Be2BiI (P3m1)

Be2BiI was modelled from Be2AsI (P3m1; itself made from CdTe by substitution) by replacing As by Bi.

VASP relaxed the cell in PBE+D3(BJ), with PBE PAW potentials (Be, I, Bi_d), a 450 eV cutoff, Gaussian smearing of 0.02 eV. That geometry also served for the hybrid HSE06 (VASP). A copy was also relaxed with the machine-learned potential PET-OMat-S+D3(BJ) and r2SCAN+D3(BJ) (VASP).

Computing times, on virtual CPUs of a shared server
Method | k-points | One run
PBE+D3(BJ) (VASP) | 8×8×4 | 52 s on 1 CPU
r2SCAN+D3(BJ) (VASP) | 8×8×4 | 81 s on 1 CPU
HSE06 (VASP) | 5×5×2 | 4.3 min on 1 CPU
PET-OMat-S+D3(BJ) | n/a | under 1 s on 1 CPU
One run is the wall time to compute the 4-atom cell from scratch, at fixed geometry with those k-points, plus any analysis of its bands, orbitals and charges, which differs between methods.

Spin-orbit coupling is left out of the properties listed below, though the crystal holds Bi and I. The formation energy's elemental references include the I2 molecule.

Property | PBE+D3(BJ) | HSE06 | PET-OMat-S+D3(BJ) | r2SCAN+D3(BJ)
Band gap (eV) | 0.00 | 0.30 | n/a | 0.28
Formation energy (eV/atom) | 0.278 | n/a | 0.281 | n/a
Volume per atom (Å³) | 25.15 | n/a | 25.19 | 26.90
Bulk modulus (GPa) | 23 | n/a | 25 | 26
Shear modulus (GPa) | n/a | n/a | 14 | 12
Highest TO phonon at Γ (cm⁻¹) | 495 | n/a | 502 | 561

It has no band gap in PBE+D3(BJ). LDA in the program GPAW disagrees on the formation energy, giving 0.150 eV/atom.

At 0 K, PBE+D3(BJ) finds no imaginary vibration at the zone centre. In PBE+D3(BJ) it is unstable against its elements.

The crystal is trigonal, P3m1 (No. 156), with a = 4.121 Å, c = 6.839 Å. Its sites are Be 1b (1/3, 2/3, 0.943), 1c (2/3, 1/3, 0.540); Bi 1c (2/3, 1/3, 0.891); I 1b (1/3, 2/3, 0.376).